Relaxed structures: PdZn3

In PdZn3, every Pd atom was replaced by Cu, Ag or Pt. Each began in the structure of PdZn3, and the atoms and the lattice relaxed within its symmetry.

PdZn3 (I4/mmm), relaxed in r2SCAN (our DFT code):
{"group": "I4/mmm", "cell": {"a": 3.703, "c": 8.094}, "sites": [["Pd", "2a", 0, 0, 0], ["Zn", "2b", 0, 0, 0.5], ["Zn", "4d", 0, 0.5, 0.25]]}

PdZn3 (I4/mmm), relaxed in N12 (VASP):
{"group": "I4/mmm", "cell": {"a": 3.707, "c": 8.133}, "sites": [["Pd", "2a", 0, 0, 0], ["Zn", "2b", 0, 0, 0.5], ["Zn", "4d", 0, 0.5, 0.25]]}

PdZn3 (I4/mmm), relaxed in optB86b-vdW (VASP):
{"group": "I4/mmm", "cell": {"a": 3.72, "c": 8.147}, "sites": [["Pd", "2a", 0, 0, 0], ["Zn", "2b", 0, 0, 0.5], ["Zn", "4d", 0, 0.5, 0.25]]}

PdZn3 (I4/mmm), relaxed in r2SCAN+SOC (our DFT code):
{"group": "I4/mmm", "cell": {"a": 3.704, "c": 8.085}, "sites": [["Pd", "2a", 0, 0, 0], ["Zn", "2b", 0, 0, 0.5], ["Zn", "4d", 0, 0.5, 0.25]]}

PdZn3 (I4/mmm), relaxed in HSE06 (our DFT code):
{"group": "I4/mmm", "cell": {"a": 3.733, "c": 8.198}, "sites": [["Pd", "2a", 0, 0, 0], ["Zn", "2b", 0, 0, 0.5], ["Zn", "4d", 0, 0.5, 0.25]]}

PdZn3 (I4/mmm), relaxed in HSE03+SOC (our DFT code):
{"group": "I4/mmm", "cell": {"a": 3.742, "c": 8.183}, "sites": [["Pd", "2a", 0, 0, 0], ["Zn", "2b", 0, 0, 0.5], ["Zn", "4d", 0, 0.5, 0.25]]}

PdZn3 (I4/mmm), relaxed in LDA (SIESTA):
{"group": "I4/mmm", "cell": {"a": 3.648, "c": 7.801}, "sites": [["Pd", "2a", 0, 0, 0], ["Zn", "2b", 0, 0, 0.5], ["Zn", "4d", 0, 0.5, 0.25]]}

CuZn3 (I4/mmm), relaxed in r2SCAN (our DFT code):
{"group": "I4/mmm", "cell": {"a": 3.717, "c": 7.58}, "sites": [["Cu", "2a", 0, 0, 0], ["Zn", "2b", 0, 0, 0.5], ["Zn", "4d", 0, 0.5, 0.25]]}

CuZn3 (I4/mmm), relaxed in PBEsol (our DFT code):
{"group": "I4/mmm", "cell": {"a": 3.704, "c": 7.54}, "sites": [["Cu", "2a", 0, 0, 0], ["Zn", "2b", 0, 0, 0.5], ["Zn", "4d", 0, 0.5, 0.25]]}

CuZn3 (I4/mmm), relaxed in N12 (VASP):
{"group": "I4/mmm", "cell": {"a": 3.728, "c": 7.661}, "sites": [["Cu", "2a", 0, 0, 0], ["Zn", "2b", 0, 0, 0.5], ["Zn", "4d", 0, 0.5, 0.25]]}

CuZn3 (I4/mmm), relaxed in optB86b-vdW (VASP):
{"group": "I4/mmm", "cell": {"a": 3.743, "c": 7.667}, "sites": [["Cu", "2a", 0, 0, 0], ["Zn", "2b", 0, 0, 0.5], ["Zn", "4d", 0, 0.5, 0.25]]}

CuZn3 (I4/mmm), relaxed in r2SCAN+SOC (our DFT code):
{"group": "I4/mmm", "cell": {"a": 3.717, "c": 7.574}, "sites": [["Cu", "2a", 0, 0, 0], ["Zn", "2b", 0, 0, 0.5], ["Zn", "4d", 0, 0.5, 0.25]]}

CuZn3 (I4/mmm), relaxed in HSE06 (our DFT code):
{"group": "I4/mmm", "cell": {"a": 3.756, "c": 7.803}, "sites": [["Cu", "2a", 0, 0, 0], ["Zn", "2b", 0, 0, 0.5], ["Zn", "4d", 0, 0.5, 0.25]]}

CuZn3 (I4/mmm), relaxed in HSE03+SOC (our DFT code):
{"group": "I4/mmm", "cell": {"a": 3.762, "c": 7.807}, "sites": [["Cu", "2a", 0, 0, 0], ["Zn", "2b", 0, 0, 0.5], ["Zn", "4d", 0, 0.5, 0.25]]}

AgZn3 (I4/mmm), relaxed in r2SCAN (our DFT code):
{"group": "I4/mmm", "cell": {"a": 3.883, "c": 7.83}, "sites": [["Ag", "2a", 0, 0, 0], ["Zn", "2b", 0, 0, 0.5], ["Zn", "4d", 0, 0.5, 0.25]]}

AgZn3 (I4/mmm), relaxed in PBEsol (our DFT code):
{"group": "I4/mmm", "cell": {"a": 3.866, "c": 7.757}, "sites": [["Ag", "2a", 0, 0, 0], ["Zn", "2b", 0, 0, 0.5], ["Zn", "4d", 0, 0.5, 0.25]]}

AgZn3 (I4/mmm), relaxed in N12 (VASP):
{"group": "I4/mmm", "cell": {"a": 3.879, "c": 7.964}, "sites": [["Ag", "2a", 0, 0, 0], ["Zn", "2b", 0, 0, 0.5], ["Zn", "4d", 0, 0.5, 0.25]]}

AgZn3 (I4/mmm), relaxed in optB86b-vdW (VASP):
{"group": "I4/mmm", "cell": {"a": 3.898, "c": 7.935}, "sites": [["Ag", "2a", 0, 0, 0], ["Zn", "2b", 0, 0, 0.5], ["Zn", "4d", 0, 0.5, 0.25]]}

AgZn3 (I4/mmm), relaxed in r2SCAN+SOC (our DFT code):
{"group": "I4/mmm", "cell": {"a": 3.882, "c": 7.835}, "sites": [["Ag", "2a", 0, 0, 0], ["Zn", "2b", 0, 0, 0.5], ["Zn", "4d", 0, 0.5, 0.25]]}

AgZn3 (I4/mmm), relaxed in HSE06 (our DFT code):
{"group": "I4/mmm", "cell": {"a": 3.897, "c": 8.103}, "sites": [["Ag", "2a", 0, 0, 0], ["Zn", "2b", 0, 0, 0.5], ["Zn", "4d", 0, 0.5, 0.25]]}

AgZn3 (I4/mmm), relaxed in HSE03+SOC (our DFT code):
{"group": "I4/mmm", "cell": {"a": 3.906, "c": 8.1}, "sites": [["Ag", "2a", 0, 0, 0], ["Zn", "2b", 0, 0, 0.5], ["Zn", "4d", 0, 0.5, 0.25]]}

PtZn3 (I4/mmm), relaxed in N12 (VASP):
{"group": "I4/mmm", "cell": {"a": 3.742, "c": 7.966}, "sites": [["Pt", "2a", 0, 0, 0], ["Zn", "2b", 0, 0, 0.5], ["Zn", "4d", 0, 0.5, 0.25]]}

PtZn3 (I4/mmm), relaxed in optB86b-vdW (VASP):
{"group": "I4/mmm", "cell": {"a": 3.759, "c": 8.013}, "sites": [["Pt", "2a", 0, 0, 0], ["Zn", "2b", 0, 0, 0.5], ["Zn", "4d", 0, 0.5, 0.25]]}

PtZn3 (I4/mmm), relaxed in HSE06 (our DFT code):
{"group": "I4/mmm", "cell": {"a": 3.751, "c": 8.101}, "sites": [["Pt", "2a", 0, 0, 0], ["Zn", "2b", 0, 0, 0.5], ["Zn", "4d", 0, 0.5, 0.25]]}

PtZn3 (I4/mmm), relaxed in HSE03+SOC (our DFT code):
{"group": "I4/mmm", "cell": {"a": 3.758, "c": 8.075}, "sites": [["Pt", "2a", 0, 0, 0], ["Zn", "2b", 0, 0, 0.5], ["Zn", "4d", 0, 0.5, 0.25]]}

PtZn3 (I4/mmm), relaxed in LDA (SIESTA):
{"group": "I4/mmm", "cell": {"a": 3.671, "c": 7.771}, "sites": [["Pt", "2a", 0, 0, 0], ["Zn", "2b", 0, 0, 0.5], ["Zn", "4d", 0, 0.5, 0.25]]}

AgZn3 (I4/mmm), held on the lattice of PdZn3, relaxed in r2SCAN (our DFT code):
{"group": "I4/mmm", "cell": {"a": 3.703, "c": 8.094}, "sites": [["Ag", "2a", 0, 0, 0], ["Zn", "2b", 0, 0, 0.5], ["Zn", "4d", 0, 0.5, 0.25]]}

AgZn3 (I4/mmm), held on the lattice of PdZn3, relaxed in PBEsol (our DFT code):
{"group": "I4/mmm", "cell": {"a": 3.691, "c": 8.025}, "sites": [["Ag", "2a", 0, 0, 0], ["Zn", "2b", 0, 0, 0.5], ["Zn", "4d", 0, 0.5, 0.25]]}

AgZn3 (I4/mmm), held on the lattice of PdZn3, relaxed in N12 (VASP):
{"group": "I4/mmm", "cell": {"a": 3.707, "c": 8.133}, "sites": [["Ag", "2a", 0, 0, 0], ["Zn", "2b", 0, 0, 0.5], ["Zn", "4d", 0, 0.5, 0.25]]}

AgZn3 (I4/mmm), held on the lattice of PdZn3, relaxed in optB86b-vdW (VASP):
{"group": "I4/mmm", "cell": {"a": 3.72, "c": 8.147}, "sites": [["Ag", "2a", 0, 0, 0], ["Zn", "2b", 0, 0, 0.5], ["Zn", "4d", 0, 0.5, 0.25]]}

AgZn3 (I4/mmm), held on the lattice of PdZn3, relaxed in r2SCAN+SOC (our DFT code):
{"group": "I4/mmm", "cell": {"a": 3.704, "c": 8.085}, "sites": [["Ag", "2a", 0, 0, 0], ["Zn", "2b", 0, 0, 0.5], ["Zn", "4d", 0, 0.5, 0.25]]}

AgZn3 (I4/mmm), held on the lattice of PdZn3, relaxed in HSE06 (our DFT code):
{"group": "I4/mmm", "cell": {"a": 3.734, "c": 8.197}, "sites": [["Ag", "2a", 0, 0, 0], ["Zn", "2b", 0, 0, 0.5], ["Zn", "4d", 0, 0.5, 0.25]]}

AgZn3 (I4/mmm), held on the lattice of PdZn3, relaxed in HSE03+SOC (our DFT code):
{"group": "I4/mmm", "cell": {"a": 3.742, "c": 8.183}, "sites": [["Ag", "2a", 0, 0, 0], ["Zn", "2b", 0, 0, 0.5], ["Zn", "4d", 0, 0.5, 0.25]]}
